Cs2LiInI6 (P4/mmm)

The starting structure is that of CsPbI3 (Pm-3m), with Pb replaced by equal parts of Li and In in one ordered arrangement.

How was it computed?
The geometry is from PBEsol (VASP, 520 eV cutoff) under symmetry constraints. Values from the machine-learned potential MACE-MPA-0 follow a separate relaxation.

Computing times, on virtual CPUs of a shared server
Method | k-points | One run
PBEsol (VASP) | 6×6×3 | 3.3 min on 4 CPUs
MACE-MPA-0 | n/a | under 1 s on 1 CPU
One run is the wall time to compute the 10-atom cell from scratch, at fixed geometry with those k-points, plus any analysis of its bands, orbitals and charges, which differs between methods.

A machine-learned potential finds that this structure, once disturbed, distorts and gains at least 62 meV per atom. The density of states is a broadened average over interpolated bands, and can be 20% or more from the value at the Fermi level itself. The orbitals' densities at the program's own Fermi level add up to more than the PBEsol density of states. Two such values in three are over 10% too low, and some by half. The formation energy's elemental references include the I2 molecule.

Where are the atoms?
The crystal is tetragonal, P4/mmm (No. 123), with a = 5.893 Å, c = 11.801 Å. Its sites are Li 1b (0, 0, 1/2); In 1a (0, 0, 0); I 2f (0, 1/2, 0), 2g (0, 0, 0.2379), 2e (0, 1/2, 1/2); Cs 2h (1/2, 1/2, 0.2827).

What is known of its stability?
At 0 K, MACE-MPA-0 finds it unstable, with imaginary vibration at the zone centre (down to 30i cm⁻¹).

What does the calculation predict?
Method | Formation energy (eV/atom) | Volume per atom (Å³) | Bulk modulus (GPa) | Density of states at E_F (states/eV per atom)
PBEsol | −1.208 | 40.98 | n/a | 0.15
MACE-MPA-0 | −1.176 | 45.68 | 11 | n/a

It has no band gap in PBEsol, and the states at the Fermi level are mainly I p.